Relaxed structures: La5Ir2O12

In La5Ir2O12, one Ir atom in 4 was replaced by Mn, Ru or Sn. All runs used one cell of 38 atoms, in which the atoms and the lattice relaxed.

La5Ir2O12 (C2/m), relaxed in r2SCAN:
{"group": "C2/m", "cell": {"a": 12.876, "b": 6.213, "c": 7.654, "beta": 107.03}, "sites": [["Ir", "4g", 0, 0.2461, 0], ["La", "2c", 0, 0, 0.5], ["La", "4i", 0.1934, 0.5, 0.3573], ["La", "4i", 0.1953, 0.5, 0.8372], ["O", "4i", 0.0004, 0, 0.8395], ["O", "4i", 0.0014, 0.5, 0.8343], ["O", "8j", 0.153, 0.2467, 0.5768], ["O", "8j", 0.1603, 0.2636, 0.0807]]}

La5Ir2O12 (C2/m), relaxed in PBEsol:
{"group": "C2/m", "cell": {"a": 12.773, "b": 6.184, "c": 7.582, "beta": 107.01}, "sites": [["Ir", "4g", 0, 0.2465, 0], ["La", "2c", 0, 0, 0.5], ["La", "4i", 0.1938, 0.5, 0.3573], ["La", "4i", 0.1953, 0.5, 0.8372], ["O", "4i", 0.0005, 0, 0.8385], ["O", "4i", 0.0014, 0.5, 0.8335], ["O", "8j", 0.1531, 0.2464, 0.5768], ["O", "8j", 0.1612, 0.2639, 0.0813]]}

La5Ir2O12 (C2/m), relaxed in HSE06:
{"group": "C2/m", "cell": {"a": 12.811, "b": 6.185, "c": 7.663, "beta": 107.09}, "sites": [["Ir", "4g", 0, 0.2455, 0], ["La", "2c", 0, 0, 0.5], ["La", "4i", 0.1932, 0.5, 0.3574], ["La", "4i", 0.1958, 0.5, 0.8374], ["O", "4i", 0.0004, 0, 0.8428], ["O", "4i", 0.0016, 0.5, 0.8355], ["O", "8j", 0.153, 0.2465, 0.5768], ["O", "8j", 0.1602, 0.2658, 0.0807]]}

Mn substituting for Ir in La5Ir2O12 (C2/m), 1 in 4, spin-polarized, relaxed in r2SCAN:
38
Lattice="6.4428 -3.0633 -0.0039 4.1829 3.0587 7.341 -2.2594 -6.1301 7.3519" pbc="T T T"
La 6.444 -3.056 0.007
La 1.76 -3.022 2.451
O 5.674 -2.988 2.459
O 3.477 -4.628 3.115
O 3.476 -1.485 3.11
Ir 5.306 -4.493 3.676
Mn 5.311 -1.561 3.664
O 0.731 -4.506 4.245
O 7.129 -1.495 4.238
O 0.691 -1.56 4.251
O 4.923 -6.094 4.897
O 4.936 -2.977 4.89
O 4.934 -0.078 4.864
La 2.456 0.012 4.857
La 0.543 -3.073 6.326
La 6.985 -0.033 6.258
O 2.388 -7.682 6.759
O 2.385 -4.587 6.774
O 2.363 -1.555 6.786
O 8.826 -1.529 6.771
La 4.193 -3.064 7.317
O -0.445 -4.619 7.903
O 5.986 -4.585 7.914
O 5.998 -1.551 7.938
O 5.988 1.533 7.908
La 1.396 -6.158 8.426
La 7.822 -3.072 8.378
O 3.447 -6.268 9.779
La 5.89 -6.174 9.833
O 3.419 -3.084 9.83
O 3.441 0.044 9.795
O 1.162 -4.683 10.446
O 7.646 -4.517 10.44
Ir 3.06 -4.628 11.006
Ir 3.054 -1.561 11.019
O 4.942 -4.683 11.612
O 2.694 -3.07 12.216
La 6.61 -3.084 12.247

Mn substituting for Ir in La5Ir2O12 (C2/m), 1 in 4, spin-polarized, relaxed in PBEsol:
38
Lattice="6.3875 -3.0482 -0.0002 4.152 3.0456 7.2754 -2.2336 -6.0953 7.2774" pbc="T T T"
La 6.38 -3.048 0.03
La 1.746 -3.005 2.446
O 5.638 -2.953 2.433
O 3.418 -4.6 3.066
O 3.452 -1.464 3.07
Ir 5.265 -4.471 3.643
Mn 5.273 -1.554 3.638
O 0.752 -4.469 4.22
O 0.725 -1.555 4.223
O 7.093 -1.474 4.201
O 4.878 -6.053 4.848
O 4.899 -2.944 4.846
O 4.891 -0.088 4.839
La 2.436 -0.004 4.821
La 6.93 -0.043 6.21
La 0.548 -3.051 6.252
O 2.371 -7.647 6.684
O 2.369 -4.561 6.71
O 2.349 -1.549 6.733
O 8.756 -1.52 6.718
La 4.161 -3.047 7.246
O -0.435 -4.603 7.828
O 5.931 -4.562 7.844
O 5.941 1.53 7.83
O 5.942 -1.546 7.862
La 1.388 -6.135 8.325
La 7.746 -3.053 8.32
O 3.429 -6.189 9.701
La 5.867 -6.143 9.735
O 3.397 -3.062 9.746
O 3.412 0.044 9.715
O 1.174 -4.676 10.328
O 7.55 -4.483 10.336
Ir 3.041 -4.598 10.909
Ir 3.033 -1.539 10.915
O 4.906 -4.673 11.493
O 2.679 -3.068 12.08
La 6.562 -3.049 12.107

Mn substituting for Ir in La5Ir2O12 (C2/m), 1 in 4, spin-polarized, relaxed in HSE12s:
38
Lattice="6.4067 -3.0408 -0.0107 4.1515 3.036 7.3206 -2.255 -6.0859 7.3391" pbc="T T T"
La 1.756 -3 2.432
O 5.63 -2.986 2.458
O 3.472 -4.606 3.114
O 3.456 -1.476 3.104
Mn 5.274 -1.551 3.648
Ir 5.272 -4.468 3.664
O 0.661 -1.558 4.229
O 7.07 -1.486 4.216
O 4.904 -0.075 4.831
La 2.433 0.018 4.833
O 4.893 -6.059 4.879
O 4.904 -2.976 4.866
La 6.938 -0.022 6.231
La 0.526 -3.045 6.325
O 2.36 -7.617 6.746
O 8.764 -1.518 6.738
O 2.352 -4.552 6.751
O 2.338 -1.538 6.76
La 4.155 -9.114 7.327
La 4.16 -3.036 7.305
O -0.452 -4.576 7.893
O 5.956 -4.548 7.898
O 5.966 -1.534 7.914
O 5.949 1.522 7.894
La 7.779 -3.043 8.336
La 1.376 -6.103 8.418
O 3.411 -6.234 9.761
La 5.837 -6.128 9.812
O 3.393 -3.057 9.8
O 3.411 0.03 9.778
O 1.142 -4.637 10.43
O 7.638 -4.494 10.42
Ir 3.034 -4.599 10.974
Ir 3.028 -1.558 10.996
O 4.842 -1.445 11.541
O 4.907 -4.642 11.581
La 6.559 -3.065 12.231
O 2.67 -3.028 12.2

Mn substituting for Ir in La5Ir2O12 (C2/m), 1 in 4, spin-polarized, relaxed in HSE06:
38
Lattice="6.4209 -3.0507 -0.0106 4.1608 3.0459 7.3329 -2.26 -6.1063 7.3517" pbc="T T T"
La 1.757 -3.009 2.437
O 5.645 -2.994 2.458
O 3.47 -4.621 3.116
O 3.458 -1.48 3.106
Ir 5.283 -4.483 3.671
Mn 5.286 -1.556 3.654
O 0.672 -1.563 4.241
O 7.092 -1.49 4.226
O 4.914 -0.076 4.845
La 2.442 0.018 4.843
O 4.903 -6.079 4.892
O 4.913 -2.982 4.877
La 6.956 -0.023 6.242
La 0.531 -3.056 6.334
O 2.369 -7.644 6.759
O 2.361 -4.567 6.765
O 2.346 -1.544 6.776
O 8.785 -1.521 6.752
La 4.163 -9.144 7.345
La 4.171 -3.047 7.312
O -0.455 -4.593 7.904
O 5.965 -4.562 7.908
O 5.976 -1.54 7.925
O 5.96 1.528 7.905
La 1.377 -6.125 8.433
La 7.792 -3.054 8.353
O 3.421 -6.257 9.77
La 5.848 -6.148 9.828
O 3.4 -3.07 9.818
O 3.419 0.03 9.791
O 1.139 -4.655 10.446
O 7.642 -4.505 10.434
Ir 3.04 -4.615 10.992
Ir 3.034 -1.563 11.014
O 4.922 -4.659 11.604
O 4.863 -1.448 11.566
O 2.675 -3.043 12.217
La 6.576 -3.075 12.251

Ru substituting for Ir in La5Ir2O12 (C2/m), 1 in 4, spin-polarized, relaxed in r2SCAN:
38
Lattice="6.4361 -3.0995 -0.0046 4.1787 3.0969 7.332 -2.2568 -6.2004 7.3401" pbc="T T T"
La 6.424 -3.112 0.028
O 5.681 -3.11 2.443
La 1.747 -3.106 2.458
O 3.47 -4.712 3.086
O 3.448 -1.473 3.091
Ir 5.31 -4.606 3.674
Ru 5.309 -1.57 3.665
O 0.775 -4.571 4.232
O 0.724 -1.615 4.242
O 7.17 -1.47 4.232
O 4.91 -6.153 4.919
O 4.942 -3.105 4.883
La 2.448 0.001 4.88
O 4.91 0.026 4.906
La 0.549 -3.126 6.284
La 6.972 -0.021 6.283
O 2.366 -7.777 6.762
O 2.374 -4.65 6.77
O 2.37 -1.574 6.755
O 8.81 -1.549 6.763
La 4.178 -3.118 7.331
O -0.45 -4.677 7.912
O 5.98 -4.647 7.889
O 5.989 -1.576 7.912
O 5.977 1.55 7.902
La 1.38 -6.219 8.383
La 7.807 -3.128 8.373
O 3.442 -6.168 9.765
La 5.911 -6.2 9.78
O 3.421 -3.112 9.785
O 3.437 0.001 9.791
O 1.199 -4.715 10.428
O 7.598 -4.573 10.399
Ir 3.05 -4.614 10.999
Ir 3.046 -1.565 11.017
O 4.896 -4.719 11.581
O 2.687 -3.089 12.201
La 6.622 -3.108 12.205

Ru substituting for Ir in La5Ir2O12 (C2/m), 1 in 4, spin-polarized, relaxed in PBEsol (doubtful):
38
Lattice="6.3743 -3.0873 0.0016 4.1468 3.0871 7.2628 -2.2272 -6.174 7.2609" pbc="T T T"
La 6.369 -3.083 0.018
La 1.741 -3.078 2.447
O 5.627 -3.09 2.452
O 3.418 -1.449 3.054
Ir 5.264 -4.612 3.633
Ru 5.262 -1.581 3.634
O 0.756 -4.545 4.216
O 0.767 -1.625 4.218
O 7.106 -1.449 4.214
O 4.871 -6.184 4.845
O 4.899 -3.092 4.814
La 2.422 0.01 4.822
O 4.868 -0.006 4.854
La 0.559 -3.082 6.225
La 6.919 0.006 6.225
O 2.365 -7.735 6.701
O 2.365 -4.607 6.696
O 2.365 -1.559 6.704
O 8.732 -1.52 6.704
La 4.151 -3.082 7.249
O -0.444 -4.648 7.816
O 5.931 -4.607 7.82
O 5.927 -1.558 7.827
O 5.934 1.567 7.832
La 1.375 -6.169 8.3
La 7.735 -3.082 8.3
O 3.425 -6.18 9.673
La 5.868 -6.176 9.701
O 3.396 -3.095 9.717
O 3.423 -0.009 9.68
O 1.154 -4.721 10.304
O 7.536 -4.546 10.304
O 7.535 -1.625 10.308
Ir 3.03 -4.621 10.893
Ir 3.031 -1.574 10.892
O 4.904 -4.721 11.481
O 2.667 -3.093 12.067
La 6.557 -3.089 12.078

Ru substituting for Ir in La5Ir2O12 (C2/m), 1 in 4, spin-polarized, relaxed in HSE12s:
38
Lattice="6.404 -3.0723 -0.0126 4.1484 3.0691 7.3133 -2.2549 -6.1465 7.3303" pbc="T T T"
La 6.394 -3.093 0.012
O 5.647 -3.082 2.428
La 1.735 -3.084 2.45
O 3.483 -4.66 3.088
O 3.434 -1.461 3.09
Ru 5.278 -1.548 3.65
Ir 5.279 -4.552 3.661
O 0.682 -1.588 4.219
O 7.121 -1.458 4.208
O 4.882 -6.075 4.901
O 4.914 -3.076 4.871
La 2.427 0 4.873
O 4.882 0.038 4.881
La 0.533 -3.114 6.272
La 6.924 -0.033 6.268
O 2.333 -7.712 6.739
O 2.337 -1.565 6.729
O 8.754 -1.546 6.737
O 2.35 -4.622 6.756
La 4.145 -3.104 7.32
O -0.446 -4.638 7.908
O 5.944 -4.619 7.869
O 5.96 -1.566 7.901
O 5.94 1.526 7.882
La 7.762 -3.117 8.347
La 1.365 -6.176 8.362
O 3.41 -6.104 9.749
La 5.872 -6.146 9.751
O 3.39 -3.097 9.757
O 3.404 0.013 9.781
O 1.211 -4.664 10.425
O 7.546 -4.532 10.377
Ir 3.022 -4.565 10.972
Ir 3.017 -1.545 10.996
O 4.822 -4.668 11.546
O 4.918 -1.463 11.529
O 2.66 -3.06 12.179
La 6.576 -3.085 12.178

Sn substituting for Ir in La5Ir2O12 (C2/m), 1 in 4, relaxed in r2SCAN:
38
Lattice="6.4674 -3.0984 -0.0025 4.2028 3.0988 7.3588 -2.2647 -6.1966 7.3607" pbc="T T T"
La 6.46 -3.109 0.026
O 5.723 -3.19 2.381
La 1.742 -3.066 2.461
O 3.457 -4.699 3.103
O 3.392 -1.463 3.07
Ir 5.321 -4.657 3.686
Sn 5.338 -1.628 3.671
O 0.743 -4.548 4.268
O 0.712 -1.608 4.27
O 7.284 -1.463 4.272
O 4.934 -6.214 4.907
La 2.448 0.015 4.894
O 4.942 0.032 4.938
O 4.936 -3.174 4.978
La 0.556 -3.083 6.318
La 7.04 0.003 6.312
O 2.396 -7.747 6.766
O 2.373 -4.621 6.78
O 2.379 -1.564 6.807
O 8.863 -1.531 6.805
La 4.21 -3.111 7.33
O -0.446 -4.652 7.928
O 6.026 -4.621 7.942
O 6.014 -1.559 7.937
O 6.015 1.57 7.902
La 1.372 -6.193 8.397
La 7.84 -3.082 8.407
O 3.492 -6.17 9.758
La 5.984 -6.196 9.835
O 3.443 -0.011 9.83
O 3.437 -3.094 9.869
O 1.223 -4.731 10.447
O 7.658 -4.548 10.462
Ir 3.084 -4.623 11.031
Ir 3.068 -1.58 11.045
O 4.953 -4.723 11.616
O 2.716 -3.107 12.207
La 6.637 -3.083 12.245

Sn substituting for Ir in La5Ir2O12 (C2/m), 1 in 4, relaxed in PBEsol:
38
Lattice="6.4183 -3.0841 0.0001 4.1739 3.0846 7.2944 -2.2446 -6.168 7.2938" pbc="T T T"
La 6.413 -3.094 0.022
O 5.686 -3.189 2.35
La 1.725 -3.053 2.438
O 3.346 -1.448 3.036
O 3.418 -4.679 3.071
Sn 5.3 -1.623 3.638
Ir 5.28 -4.64 3.656
O 0.748 -4.523 4.235
O 0.718 -1.605 4.237
O 7.253 -1.447 4.243
O 4.896 -6.186 4.873
O 4.895 -3.172 4.947
La 2.431 0.012 4.852
O 4.904 0.039 4.908
La 0.559 -3.067 6.262
La 6.998 0.005 6.259
O 2.382 -7.712 6.708
O 2.356 -4.596 6.721
O 2.364 -1.559 6.749
O 8.799 -1.522 6.748
La 4.179 -3.097 7.273
O 5.973 1.565 7.831
O -0.441 -4.632 7.856
O 5.985 -4.596 7.874
O 5.971 -1.554 7.865
La 1.358 -6.163 8.321
La 7.779 -3.066 8.335
O 3.475 -6.132 9.658
O 3.421 -0.013 9.736
La 5.947 -6.166 9.75
O 3.419 -3.08 9.776
O 1.209 -4.711 10.35
O 7.594 -4.521 10.367
Ir 3.067 -4.607 10.933
Ir 3.049 -1.571 10.948
O 4.932 -4.702 11.519
O 2.698 -3.095 12.105
La 6.592 -3.066 12.138

Sn substituting for Ir in La5Ir2O12 (C2/m), 1 in 4, relaxed in HSE06:
38
Lattice="6.4409 -3.085 -0.0126 4.1735 3.0841 7.3556 -2.2667 -6.1695 7.3688" pbc="T T T"
La 6.421 -3.09 0.043
O 5.704 -3.161 2.349
La 1.731 -3.051 2.456
O 3.457 -4.688 3.079
O 3.375 -1.459 3.079
Sn 5.327 -1.615 3.618
Ir 5.287 -4.63 3.699
O 0.739 -4.519 4.249
O 0.702 -1.612 4.248
O 7.243 -1.458 4.272
O 4.918 -3.182 4.935
La 2.436 0.015 4.887
O 4.93 0.056 4.884
O 4.885 -6.198 4.961
La 0.532 -3.075 6.323
La 6.997 0 6.304
O 2.359 -7.718 6.773
O 2.353 -4.603 6.78
O 2.363 -1.556 6.803
O 8.807 -1.533 6.794
La 4.176 -3.112 7.331
O 5.988 -4.593 7.934
O 5.964 -1.56 7.927
O 5.973 1.55 7.905
O -0.444 -4.629 7.951
La 1.348 -6.172 8.401
La 7.794 -3.069 8.398
O 3.475 -6.146 9.726
La 5.948 -6.171 9.833
O 3.406 -3.108 9.882
O 3.397 0.009 9.881
O 7.618 -4.522 10.444
O 1.205 -4.713 10.476
Ir 3.066 -4.594 11.007
Ir 3.032 -1.573 11.07
O 4.901 -4.711 11.632
O 2.69 -3.064 12.208
La 6.597 -3.074 12.257
